Relaxed structures: Sr2ScTaO6

In Sr2ScTaO6, one Ta atom in 4 was replaced by Nb, Mo or Re. All runs used one cell of 40 atoms, in which the atoms and the lattice relaxed.

Sr2ScTaO6 (C2/m), relaxed in HSE06:
{"group": "C2/m", "cell": {"a": 9.841, "b": 5.696, "c": 5.719, "beta": 125.41}, "sites": [["O", "4i", 0.2427, 0.5, 0.8083], ["O", "8j", 0.035, 0.2559, 0.2925], ["Sc", "2a", 0, 0, 0], ["Sr", "4i", 0.2497, 0, 0.7437], ["Ta", "2d", 0, 0.5, 0.5]]}

Sr2ScTaO6 (C2/m), relaxed in PBEsol:
{"group": "C2/m", "cell": {"a": 9.804, "b": 5.674, "c": 5.706, "beta": 125.45}, "sites": [["O", "4i", 0.2434, 0.5, 0.8136], ["O", "8j", 0.0378, 0.2551, 0.2947], ["Sc", "2a", 0, 0, 0], ["Sr", "4i", 0.2498, 0, 0.7427], ["Ta", "2d", 0, 0.5, 0.5]]}

Sr2ScTaO6 (C2/m), relaxed in r2SCAN:
{"group": "C2/m", "cell": {"a": 9.852, "b": 5.699, "c": 5.73, "beta": 125.45}, "sites": [["O", "4i", 0.243, 0.5, 0.8085], ["O", "8j", 0.035, 0.2557, 0.2924], ["Sc", "2a", 0, 0, 0], ["Sr", "4i", 0.2498, 0, 0.744], ["Ta", "2d", 0, 0.5, 0.5]]}

Sr2ScTaO6 (C2/m), relaxed in r2SCAN+rVV10:
{"group": "C2/m", "cell": {"a": 9.824, "b": 5.682, "c": 5.717, "beta": 125.47}, "sites": [["O", "4i", 0.2432, 0.5, 0.8096], ["O", "8j", 0.0355, 0.2554, 0.2927], ["Sc", "2a", 0, 0, 0], ["Sr", "4i", 0.2498, 0, 0.7442], ["Ta", "2d", 0, 0.5, 0.5]]}

Nb substituting for Ta in Sr2ScTaO6 (C2/m), 1 in 4, relaxed in HSE06:
{"group": "C2/m", "cell": {"a": 11.435, "b": 11.389, "c": 9.838, "beta": 125.41}, "sites": [["Nb", "2c", 0, 0, 0.5], ["O", "4i", 0.1534, 0, 0.7424], ["O", "4i", 0.1544, 0.5, 0.7426], ["O", "8j", 0.1036, 0.1279, 0.9648], ["O", "8j", 0.1037, 0.3779, 0.4648], ["O", "8j", 0.1039, 0.3721, 0.9652], ["O", "8j", 0.1039, 0.1219, 0.4656], ["O", "8j", 0.1542, 0.25, 0.2428], ["Sc", "4f", 0.25, 0.25, 0.5], ["Sc", "4i", 0.2499, 0.5, 0.9995], ["Sr", "4i", 0.1216, 0, 0.2502], ["Sr", "4i", 0.1224, 0.5, 0.25], ["Sr", "8j", 0.1217, 0.2495, 0.7494], ["Ta", "2d", 0, 0.5, 0.5], ["Ta", "4g", 0, 0.25, 0]]}

Nb substituting for Ta in Sr2ScTaO6 (C2/m), 1 in 4, relaxed in PBEsol:
{"group": "C2/m", "cell": {"a": 11.412, "b": 11.346, "c": 9.803, "beta": 125.45}, "sites": [["Nb", "2c", 0, 0, 0.5], ["O", "4i", 0.1565, 0, 0.7434], ["O", "4i", 0.157, 0.5, 0.7433], ["O", "8j", 0.1024, 0.1275, 0.9619], ["O", "8j", 0.1025, 0.3775, 0.462], ["O", "8j", 0.1026, 0.3725, 0.9622], ["O", "8j", 0.1028, 0.1224, 0.4624], ["O", "8j", 0.1569, 0.25, 0.2434], ["Sc", "4f", 0.25, 0.25, 0.5], ["Sc", "4i", 0.2499, 0.5, 0.9995], ["Sr", "4i", 0.1211, 0, 0.2502], ["Sr", "4i", 0.1218, 0.5, 0.25], ["Sr", "8j", 0.1212, 0.2496, 0.7495], ["Ta", "2d", 0, 0.5, 0.5], ["Ta", "4g", 0, 0.25, 0]]}

Nb substituting for Ta in Sr2ScTaO6 (C2/m), 1 in 4, relaxed in r2SCAN:
{"group": "C2/m", "cell": {"a": 11.46, "b": 11.399, "c": 9.852, "beta": 125.45}, "sites": [["Nb", "2c", 0, 0, 0.5], ["O", "4i", 0.1542, 0, 0.7432], ["O", "4i", 0.1544, 0.5, 0.7429], ["O", "8j", 0.1037, 0.1278, 0.9648], ["O", "8j", 0.1037, 0.3778, 0.4649], ["O", "8j", 0.1038, 0.3722, 0.9649], ["O", "8j", 0.104, 0.1222, 0.465], ["O", "8j", 0.1543, 0.2501, 0.243], ["Sc", "4f", 0.25, 0.25, 0.5], ["Sc", "4i", 0.2498, 0.5, 0.9995], ["Sr", "4i", 0.1218, 0, 0.25], ["Sr", "4i", 0.1223, 0.5, 0.2499], ["Sr", "8j", 0.1219, 0.2497, 0.7496], ["Ta", "2d", 0, 0.5, 0.5], ["Ta", "4g", 0, 0.25, 0]]}

Nb substituting for Ta in Sr2ScTaO6 (C2/m), 1 in 4, relaxed in r2SCAN+rVV10:
{"group": "C2/m", "cell": {"a": 11.436, "b": 11.363, "c": 9.824, "beta": 125.48}, "sites": [["Nb", "2c", 0, 0, 0.5], ["O", "4i", 0.1548, 0, 0.7434], ["O", "4i", 0.155, 0.5, 0.7431], ["O", "8j", 0.1035, 0.1277, 0.9643], ["O", "8j", 0.1036, 0.3777, 0.4644], ["O", "8j", 0.1036, 0.3723, 0.9644], ["O", "8j", 0.1038, 0.1223, 0.4645], ["O", "8j", 0.1549, 0.2501, 0.2432], ["Sc", "4f", 0.25, 0.25, 0.5], ["Sc", "4i", 0.2498, 0.5, 0.9995], ["Sr", "4i", 0.1219, 0, 0.25], ["Sr", "4i", 0.1224, 0.5, 0.25], ["Sr", "8j", 0.122, 0.2497, 0.7497], ["Ta", "2d", 0, 0.5, 0.5], ["Ta", "4g", 0, 0.25, 0]]}

Mo substituting for Ta in Sr2ScTaO6 (C2/m), 1 in 4, spin-polarized, relaxed in HSE06:
{"group": "C2/m", "cell": {"a": 11.433, "b": 11.391, "c": 9.817, "beta": 125.54}, "sites": [["Mo", "2c", 0, 0, 0.5], ["O", "4i", 0.146, 0, 0.7347], ["O", "4i", 0.1561, 0.5, 0.7435], ["O", "8j", 0.1025, 0.1281, 0.9621], ["O", "8j", 0.1027, 0.3782, 0.4636], ["O", "8j", 0.1054, 0.3727, 0.9676], ["O", "8j", 0.1062, 0.1223, 0.4681], ["O", "8j", 0.1543, 0.2499, 0.2428], ["Sc", "4f", 0.25, 0.25, 0.5], ["Sc", "4i", 0.2497, 0.5, 0.9967], ["Sr", "4i", 0.1216, 0, 0.2543], ["Sr", "4i", 0.1244, 0.5, 0.2518], ["Sr", "8j", 0.1201, 0.2483, 0.7463], ["Ta", "2d", 0, 0.5, 0.5], ["Ta", "4g", 0, 0.2499, 0]]}

Mo substituting for Ta in Sr2ScTaO6 (C2/m), 1 in 4, spin-polarized, relaxed in PBEsol:
{"group": "C2/m", "cell": {"a": 11.407, "b": 11.344, "c": 9.78, "beta": 125.55}, "sites": [["Mo", "2c", 0, 0, 0.5], ["O", "4i", 0.1493, 0, 0.7368], ["O", "4i", 0.1588, 0.5, 0.744], ["O", "8j", 0.1013, 0.1277, 0.9592], ["O", "8j", 0.1015, 0.3778, 0.4607], ["O", "8j", 0.104, 0.373, 0.9644], ["O", "8j", 0.1052, 0.1225, 0.466], ["O", "8j", 0.157, 0.2497, 0.2434], ["Sc", "4f", 0.25, 0.25, 0.5], ["Sc", "4i", 0.2497, 0.5, 0.9969], ["Sr", "4i", 0.1212, 0, 0.2541], ["Sr", "4i", 0.1239, 0.5, 0.2517], ["Sr", "8j", 0.1196, 0.2485, 0.7464], ["Ta", "2d", 0, 0.5, 0.5], ["Ta", "4g", 0, 0.2498, 0]]}

Mo substituting for Ta in Sr2ScTaO6 (C2/m), 1 in 4, spin-polarized, relaxed in r2SCAN:
{"group": "C2/m", "cell": {"a": 11.459, "b": 11.401, "c": 9.83, "beta": 125.57}, "sites": [["Mo", "2c", 0, 0, 0.5], ["O", "4i", 0.1471, 0, 0.7361], ["O", "4i", 0.1562, 0.5, 0.7437], ["O", "8j", 0.1025, 0.128, 0.9622], ["O", "8j", 0.1027, 0.3781, 0.4637], ["O", "8j", 0.1053, 0.3727, 0.9673], ["O", "8j", 0.1063, 0.1226, 0.4678], ["O", "8j", 0.1545, 0.2499, 0.2429], ["Sc", "4f", 0.25, 0.25, 0.5], ["Sc", "4i", 0.2496, 0.5, 0.9969], ["Sr", "4i", 0.1219, 0, 0.254], ["Sr", "4i", 0.1244, 0.5, 0.2517], ["Sr", "8j", 0.1203, 0.2486, 0.7465], ["Ta", "2d", 0, 0.5, 0.5], ["Ta", "4g", 0, 0.2498, 0]]}

Mo substituting for Ta in Sr2ScTaO6 (C2/m), 1 in 4, spin-polarized, relaxed in r2SCAN+rVV10:
{"group": "C2/m", "cell": {"a": 11.434, "b": 11.365, "c": 9.802, "beta": 125.6}, "sites": [["Mo", "2c", 0, 0, 0.5], ["O", "4i", 0.1477, 0, 0.7365], ["O", "4i", 0.1568, 0.5, 0.7439], ["O", "8j", 0.1023, 0.1279, 0.9616], ["O", "8j", 0.1026, 0.378, 0.4631], ["O", "8j", 0.1051, 0.3728, 0.9668], ["O", "8j", 0.1062, 0.1226, 0.4674], ["O", "8j", 0.1551, 0.2499, 0.2432], ["Sc", "4f", 0.25, 0.25, 0.5], ["Sc", "4i", 0.2497, 0.5, 0.9971], ["Sr", "4i", 0.122, 0, 0.254], ["Sr", "4i", 0.1245, 0.5, 0.2517], ["Sr", "8j", 0.1204, 0.2486, 0.7466], ["Ta", "2d", 0, 0.5, 0.5], ["Ta", "4g", 0, 0.2498, 0]]}

Re substituting for Ta in Sr2ScTaO6 (C2/m), 1 in 4, spin-polarized, relaxed in HSE06:
{"group": "C2/m", "cell": {"a": 11.443, "b": 11.355, "c": 9.824, "beta": 125.52}, "sites": [["O", "4i", 0.1479, 0, 0.7382], ["O", "4i", 0.1555, 0.5, 0.7431], ["O", "8j", 0.1025, 0.3775, 0.4638], ["O", "8j", 0.1031, 0.1279, 0.9638], ["O", "8j", 0.1048, 0.3725, 0.9667], ["O", "8j", 0.1074, 0.12, 0.469], ["O", "8j", 0.1541, 0.2494, 0.2431], ["Re", "2c", 0, 0, 0.5], ["Sc", "4f", 0.25, 0.25, 0.5], ["Sc", "4i", 0.2497, 0.5, 0.9979], ["Sr", "4i", 0.1215, 0, 0.2514], ["Sr", "4i", 0.1249, 0.5, 0.2525], ["Sr", "8j", 0.1208, 0.2474, 0.7473], ["Ta", "2d", 0, 0.5, 0.5], ["Ta", "4g", 0, 0.25, 0]]}

Re substituting for Ta in Sr2ScTaO6 (C2/m), 1 in 4, spin-polarized, relaxed in PBEsol:
{"group": "C2/m", "cell": {"a": 11.407, "b": 11.32, "c": 9.784, "beta": 125.52}, "sites": [["O", "4i", 0.1499, 0, 0.739], ["O", "4i", 0.1583, 0.5, 0.7437], ["O", "8j", 0.1015, 0.3773, 0.4607], ["O", "8j", 0.1022, 0.1276, 0.961], ["O", "8j", 0.1035, 0.373, 0.9639], ["O", "8j", 0.1059, 0.121, 0.4675], ["O", "8j", 0.1566, 0.2488, 0.2437], ["Re", "2c", 0, 0, 0.5], ["Sc", "4f", 0.25, 0.25, 0.5], ["Sc", "4i", 0.2498, 0.5, 0.9983], ["Sr", "4i", 0.1209, 0, 0.2517], ["Sr", "4i", 0.1242, 0.5, 0.2519], ["Sr", "8j", 0.1205, 0.2483, 0.7474], ["Ta", "2d", 0, 0.5, 0.5], ["Ta", "4g", 0, 0.2499, 0]]}

Re substituting for Ta in Sr2ScTaO6 (C2/m), 1 in 4, spin-polarized, relaxed in r2SCAN:
{"group": "C2/m", "cell": {"a": 11.468, "b": 11.364, "c": 9.837, "beta": 125.56}, "sites": [["O", "4i", 0.1484, 0, 0.739], ["O", "4i", 0.1556, 0.5, 0.7434], ["O", "8j", 0.1026, 0.3774, 0.4638], ["O", "8j", 0.1032, 0.1278, 0.9638], ["O", "8j", 0.1047, 0.3726, 0.9665], ["O", "8j", 0.1075, 0.1201, 0.469], ["O", "8j", 0.1542, 0.2493, 0.2433], ["Re", "2c", 0, 0, 0.5], ["Sc", "4f", 0.25, 0.25, 0.5], ["Sc", "4i", 0.2497, 0.5, 0.998], ["Sr", "4i", 0.1218, 0, 0.2512], ["Sr", "4i", 0.125, 0.5, 0.2524], ["Sr", "8j", 0.1211, 0.2477, 0.7474], ["Ta", "2d", 0, 0.5, 0.5], ["Ta", "4g", 0, 0.25, 0]]}

Re substituting for Ta in Sr2ScTaO6 (C2/m), 1 in 4, spin-polarized, relaxed in r2SCAN+rVV10:
{"group": "C2/m", "cell": {"a": 11.443, "b": 11.327, "c": 9.808, "beta": 125.58}, "sites": [["O", "4i", 0.149, 0, 0.7393], ["O", "4i", 0.1562, 0.5, 0.7436], ["O", "8j", 0.1024, 0.3773, 0.4632], ["O", "8j", 0.103, 0.1276, 0.9633], ["O", "8j", 0.1044, 0.3727, 0.9659], ["O", "8j", 0.1074, 0.1202, 0.4687], ["O", "8j", 0.1548, 0.2492, 0.2435], ["Re", "2c", 0, 0, 0.5], ["Sc", "4f", 0.25, 0.25, 0.5], ["Sc", "4i", 0.2497, 0.5, 0.9982], ["Sr", "4i", 0.1219, 0, 0.2512], ["Sr", "4i", 0.1251, 0.5, 0.2524], ["Sr", "8j", 0.1211, 0.2477, 0.7475], ["Ta", "2d", 0, 0.5, 0.5], ["Ta", "4g", 0, 0.25, 0]]}
